Crystal record: Ag3CuAu8 (C222)

Ag3CuAu8 was derived from Ag3CuIn8 (C222; itself made from AgIn2 by substitution) by replacing In by Au.

The geometry is from r2SCAN (VASP, 500 eV cutoff) under symmetry constraints. Values from PBE (VASP), the machine-learned potential MACE-MPA-0 and PBE+D3(BJ) (GPAW) follow a separate relaxation.

Computing times, on virtual CPUs of a shared server
Method | k-points | One run
r2SCAN (VASP) | 6×6×3 | not given
r2SCAN (GPAW) | 6×6×3 | 18 min on 8 CPUs
PBE (VASP) | 6×6×3 | not given
PBE+D3(BJ) (GPAW) | 6×6×3 | 2.1 min on 6 CPUs
r2SCAN+D3(BJ) (GPAW) | 6×6×3 | 16 min on 8 CPUs
MACE-MPA-0 | n/a | under 1 s on 1 CPU
One run is the wall time to compute the 12-atom cell from scratch, at fixed geometry with those k-points, plus any analysis of its bands, orbitals and charges, which differs between methods.

An atom moved by 1.1 Å as the cell relaxed, so its bonds may not be those that it was built with. A machine-learned potential finds that this structure, once disturbed, distorts and gains at least 40 meV per atom. The density of states is a broadened average over interpolated bands, and can be 20% or more from the value at the Fermi level itself.

data_Ag3CuAu8
_symmetry_space_group_name_H-M 'C222'
_symmetry_Int_Tables_number 21
_cell_length_a 5.463
_cell_length_b 9.736
_cell_length_c 8.867
_cell_angle_alpha 90
_cell_angle_beta 90
_cell_angle_gamma 90
loop_
_atom_site_label
_atom_site_fract_x
_atom_site_fract_y
_atom_site_fract_z
Cu1 0 0 0.5
Ag1 0 0 0
Ag2 0 0.5 0
Ag3 0 0.5 0.5
Au1 0.0848 0.1412 0.7424
Au2 0.25 0.25 0.4649
Au3 0.25 0.25 0.0331

At 0 K, MACE-MPA-0 finds it unstable, with imaginary vibration at the zone centre (down to 43i cm⁻¹). In r2SCAN it is unstable against its elements.

Formation energy (eV/atom): r2SCAN gives 0.106, PBE gives 0.103, MACE-MPA-0 gives 0.120, PBE+D3(BJ) gives 0.160
Volume per atom (Å³): r2SCAN gives 19.65, PBE gives 20.35, MACE-MPA-0 gives 20.31, PBE+D3(BJ) gives 17.92
Density of states within 0.4 eV of E_F (states/eV per atom): r2SCAN gives 0.26, PBE gives 0.28, PBE+D3(BJ) gives 0.29

It has no band gap in r2SCAN.